Relaxed structures: WTiSe2Te2

One point defect at a time was put into WTiSe2Te2: Ti vacancy; W-on-Ti antisite. The perfect cell has 24 atoms. Its lattice was held, and the atoms relaxed.

A neutral Ti vacancy in WTiSe2Te2 (P3m1), 24-atom cell, relaxed in rev-vdW-DF2 (VASP):
{"group": "P3m1", "cell": {"a": 6.983, "c": 13.432}, "sites": [["Se", "1a", 0, 0, 0.1277], ["Se", "1b", "1/3", "2/3", 0.6189], ["Se", "3d", 0.0007, 0.5004, 0.1281], ["Se", "3d", 0.3305, 0.1653, 0.6267], ["Te", "1a", 0, 0, 0.3848], ["Te", "1b", "1/3", "2/3", 0.8771], ["Te", "3d", 0.356, 0.178, 0.8857], ["Te", "3d", 0.5002, 0.0003, 0.3852], ["Ti", "3d", 0.5023, 0.0046, 0.7296], ["W", "1b", "1/3", "2/3", 0.247], ["W", "3d", 0.3335, 0.1667, 0.2466]]}

A neutral W-on-Ti antisite in WTiSe2Te2 (P3m1), 24-atom cell, relaxed in rev-vdW-DF2 (VASP):
{"group": "P3m1", "cell": {"a": 6.983, "c": 13.432}, "sites": [["Se", "1b", "1/3", "2/3", 0.126], ["Se", "1c", "2/3", "1/3", 0.6206], ["Se", "3d", 0.1679, 0.3358, 0.6247], ["Se", "3d", 0.3331, 0.1665, 0.1262], ["Te", "1b", "1/3", "2/3", 0.3837], ["Te", "1c", "2/3", "1/3", 0.8859], ["Te", "3d", 0.1666, 0.3332, 0.881], ["Te", "3d", 0.3334, 0.1667, 0.3834], ["Ti", "3d", 0.3379, 0.169, 0.7373], ["W", "1b", "1/3", "2/3", 0.7442], ["W", "1c", "2/3", "1/3", 0.2453], ["W", "3d", 0.1668, 0.3336, 0.2454]]}
